Relaxed structures: HfZrTiN3

One point defect at a time was put into HfZrTiN3: N vacancy (next to 3 Ti and 3 Zr); N vacancy (next to 3 Hf and 3 Zr); Ti-on-Zr antisite. The perfect cell has 24 atoms. Its lattice was held, and the atoms relaxed.

A neutral N vacancy (next to 3 Ti and 3 Zr) in HfZrTiN3 (P3m1), 24-atom cell, relaxed in PBEsol (VASP):
{"group": "P3m1", "cell": {"a": 6.272, "c": 7.639}, "sites": [["Hf", "1a", 0, 0, 0.3437], ["Hf", "3d", 0.5004, 0.0007, 0.3414], ["N", "1b", "1/3", "2/3", 0.5087], ["N", "1c", "2/3", "1/3", 0.1732], ["N", "3d", 0.0003, 0.5002, 0.8173], ["N", "3d", 0.1667, 0.3335, 0.1745], ["N", "3d", 0.331, 0.1655, 0.5092], ["Ti", "1c", "2/3", "1/3", 0.6703], ["Ti", "3d", 0.1747, 0.3493, 0.6623], ["Zr", "1b", "1/3", "2/3", 0.9899], ["Zr", "3d", 0.3381, 0.169, 0.9944]]}

A neutral Ti-on-Zr antisite in HfZrTiN3 (P3m1), 24-atom cell, relaxed in PBEsol (VASP):
{"group": "P3m1", "cell": {"a": 6.272, "c": 7.639}, "sites": [["Hf", "1a", 0, 0, 0.3426], ["Hf", "3d", 0.0015, 0.5008, 0.3392], ["N", "1a", 0, 0, 0.8171], ["N", "1b", "1/3", "2/3", 0.5072], ["N", "1c", "2/3", "1/3", 0.1732], ["N", "3d", 0.0086, 0.5043, 0.823], ["N", "3d", 0.1691, 0.3381, 0.1691], ["N", "3d", 0.3336, 0.1668, 0.5078], ["Ti", "1b", "1/3", "2/3", 0.9908], ["Ti", "1c", "2/3", "1/3", 0.6661], ["Ti", "3d", 0.17, 0.3399, 0.6709], ["Zr", "3d", 0.3339, 0.1669, 0.9909]]}
